Relaxed structures: Mo2GaC

A uniaxial stress strained Mo2GaC along [1-100]. Positive strain is tensile. Indices refer to the conventional cell of the ordered crystal (P63/mmc). The atoms and the rest of the lattice relaxed, so that the only stress is the imposed one.

Mo2GaC (P63/mmc), -0.8% uniaxial strain along [1-100], relaxed in PBEsol (VASP):
{"group": "Cmcm", "cell": {"a": 3.035, "b": 5.216, "c": 13.128}, "sites": [["C", "4a", 0, 0, 0], ["Ga", "4c", 0, 0.3322, 0.25], ["Mo", "8f", 0, 0.3337, 0.5891]]}

Mo2GaC (P63/mmc), -1.6% uniaxial strain along [1-100], relaxed in PBEsol (VASP):
{"group": "Cmcm", "cell": {"a": 3.035, "b": 5.174, "c": 13.188}, "sites": [["C", "4a", 0, 0, 0], ["Ga", "4c", 0, 0.3311, 0.25], ["Mo", "8f", 0, 0.3342, 0.5894]]}

Mo2GaC (P63/mmc), -2.4% uniaxial strain along [1-100], relaxed in PBEsol (VASP):
{"group": "Cmcm", "cell": {"a": 3.036, "b": 5.132, "c": 13.244}, "sites": [["C", "4a", 0, 0, 0], ["Ga", "4c", 0, 0.3297, 0.25], ["Mo", "8f", 0, 0.3348, 0.5897]]}

Mo2GaC (P63/mmc), -2.4% uniaxial strain along [1-100], other dimensions held, relaxed in PBEsol (VASP):
{"group": "Cmcm", "cell": {"a": 3.036, "b": 5.132, "c": 13.068}, "sites": [["C", "4a", 0, 0, 0], ["Ga", "4c", 0, 0.3293, 0.25], ["Mo", "8f", 0, 0.3348, 0.5901]]}
